Relaxed structures: Co5Ag6Cu

In Co5Ag6Cu, every Cu atom was replaced by Al, Ni, Ir or Au. Each began in the structure of Co5Ag6Cu, and the atoms and the lattice relaxed within its symmetry.

Co5Ag6Au (P3m1), held on the lattice of Co5Ag6Cu, spin-polarized, relaxed in PBE (VASP):
{"group": "P3m1", "cell": {"a": 2.744, "c": 26.888}, "sites": [["Ag", "1a", 0, 0, 0.5155], ["Ag", "1a", 0, 0, 0.84], ["Ag", "1b", "1/3", "2/3", 0.0729], ["Ag", "1b", "1/3", "2/3", 0.4244], ["Ag", "1b", "1/3", "2/3", 0.7482], ["Ag", "1c", "2/3", "1/3", 0.2375], ["Au", "1a", 0, 0, 0.3309], ["Co", "1a", 0, 0, 0.1555], ["Co", "1a", 0, 0, 0.6644], ["Co", "1a", 0, 0, 0.9889], ["Co", "1c", "2/3", "1/3", 0.5986], ["Co", "1c", "2/3", "1/3", 0.9231]]}
